Crystal record: PrYCo2Si2 (P63/mmc)

The starting structure is that of YZnGe (P63/mmc), with the Y on one of its sites replaced by Pr, Zn replaced by Co, and Ge replaced by Si.

VASP relaxed the atoms and the lattice in PBE, with PBE PAW potentials (Si, Co, Y_sv, Pr_3), a 520 eV cutoff, Gaussian smearing of 0.1 eV and 8×8×2 k-points along the computed cell's own vectors. The spins are collinear and spin–orbit coupling is left out, so no moment has an orbital part. An atom's moment is the part within a sphere round it, so the atoms' moments needn't add up to the cell's.

Computing times, on virtual CPUs of a shared Intel Xeon server
Method | k-points | Work | Runs | Total CPU time
PBE (VASP) | 8×8×2 | 1 cell of 12 atoms, relaxed | 7 | 11 h
A total includes any relaxation, mostly from another method's geometry, and further runs for band edges, spin states, other properties or references, whose cells and meshes can differ.

The 4f electrons of Pr are frozen in the core, as in Pr³⁺, so no computed moment includes theirs. By Hund's rules the free ion has 3.2 μB, from spin and orbit together, and a crystal's field can lower that. The PBE formation energy is against the pure elements, each relaxed by the same method, and has no fitted corrections. In a test on known compounds, such values lay typically 0.05 eV per atom from measured enthalpies, and over 0.18 in one case of ten. It doesn't show whether the crystal is stable against other compounds.

Property | Method and value
Net spin moment of the 12-atom cell, without the 4f electrons of Pr | PBE gives 0.01 μB
Formation energy | PBE gives −0.580 eV/atom
Volume | PBE gives 18.92 Å³ per atom

In PBE the state given has no atom with a moment of 0.1 μB or more, and no gap or one of under 0.1 eV. Its spins started with sizes of 2.5 μB on Co. The crystal was first relaxed from a start with parallel spins, and two other patterns of signs were then tried at that geometry. Both ended with much the same moments as the first. An order that wasn't tried may lie lower. The relaxation kept the symmetry of the atoms and their starting spins. Any distortions of under 0.02 Å were then averaged out.

The crystal is hexagonal, P63/mmc (No. 194), with a = 3.968 Å, c = 16.649 Å. These and the sites are of the conventional cell, and the computed one has 12 atoms.

Element | Site | Position | Spin moment in PBE, without the 4f electrons of Pr (μB)
Si | 4f | 2/3, 1/3, 0.1190 | 0.00
Co | 4f | 1/3, 2/3, 0.1205 | 0.00
Y | 2a | 0, 0, 0 | 0.00
Pr | 2b | 0, 0, 1/4 | 0.00